Magnetic moments of LuFeCo4Al7 (Imm2)

The starting structure is that of LuFe5Al7 (Imm2), with the Fe on one of its sites replaced by Co.

Method
VASP relaxed the atoms and the lattice in PBE, with PBE PAW potentials (Al, Fe_pv, Co, Lu_3), a 520 eV cutoff, Gaussian smearing of 0.1 eV and 4×4×4 k-points along the computed cell's own vectors. The spins are collinear and spin–orbit coupling is left out, so no moment has an orbital part. An atom's moment is the part within a sphere round it, so the atoms' moments needn't add up to the cell's. In a test, such moments on V to Ni lay typically 0.2 to 0.4 μB from measured ordered moments. In a test, a search of spin orders like the one below ended with antiparallel spins for three in four known antiferromagnets, and with parallel ones for seven in eight ferromagnets.

Computing times, on virtual CPUs of a shared server
Method | k-points | Work | Runs | Total CPU time
PBE (VASP) | 4×4×4 | 1 cell of 26 atoms, relaxed | 8 | 9.9 h
A total includes any relaxation, mostly from another method's geometry, and further runs for band edges, spin states, other properties or references, whose cells and meshes can differ.

The PBE formation energy is against the pure elements, each relaxed by the same method, and has no fitted corrections. In a test on known compounds, such values lay typically 0.05 eV per atom from measured enthalpies, and over 0.18 in one case of ten. It doesn't show whether the crystal is stable against other compounds.

Results
Property | Method and value
Net spin moment of the 26-atom cell | PBE gives 0.00 μB
Formation energy | PBE gives −0.461 eV/atom
Volume | PBE gives 13.88 Å³ per atom

In PBE the state given has antiparallel spins that cancel, and no gap or one of under 0.1 eV. Its spins started with sizes of 3 μB on Fe. The cell was doubled to hold this order. The crystal was first relaxed from a start with parallel spins, and two other patterns of signs were then tried at that geometry. The lower lay 12 meV per atom of Fe below the first state, so it was relaxed in its turn and is the one given. The first had parallel spins, with a net moment of 6.11 μB for this cell. An order that wasn't tried may lie lower. The relaxation kept the symmetry of the atoms and their starting spins. Any distortions of under 0.02 Å were then averaged out.

Structure
The crystal is orthorhombic (Imm2). Its 26-atom cell in fractional coordinates:
a, b, c = 6.485, 6.485, 9.658 Å; α, β, γ = 107.82°, 105.22°, 98.81°
Al 0.5872 0.8372 0.75
Al 0.9087 0.1587 0.75
Al 0.4313 0.1693 0.5793
Al 0.0899 0.852 0.9207
Al 0.726 0.726 0
Al 0.8889 0.7056 0.6055
Al 0.6 0.2834 0.8945
Al 0.0872 0.8372 0.25
Al 0.4087 0.1587 0.25
Al 0.9313 0.1693 0.0793
Al 0.5899 0.852 0.4207
Al 0.226 0.726 0.5
Al 0.3889 0.7056 0.1055
Al 0.1 0.2834 0.3945
Fe 0.2693 0.2693 0
Fe 0.7693 0.2693 0.5
Co 0.2493 0.0013 0.7476
Co 0.004 0.0013 0.5022
Co 0.9991 0.5018 0.9978
Co 0.7537 0.5018 0.7524
Co 0.7493 0.0013 0.2476
Co 0.504 0.0013 0.0022
Co 0.4991 0.5018 0.4978
Co 0.2537 0.5018 0.2524
Lu 0.2438 0.4938 0.75
Lu 0.7438 0.4938 0.25

Spin moments in μB, in the same order of atoms:
PBE: 0.00 0.00 0.01 −0.01 0.00 0.01 −0.01 0.00 0.00 −0.01 0.01 0.00 −0.01 0.01 2.21 −2.21 0.30 −0.33 0.33 −0.30 −0.30 0.33 −0.33 0.30 0.00 0.00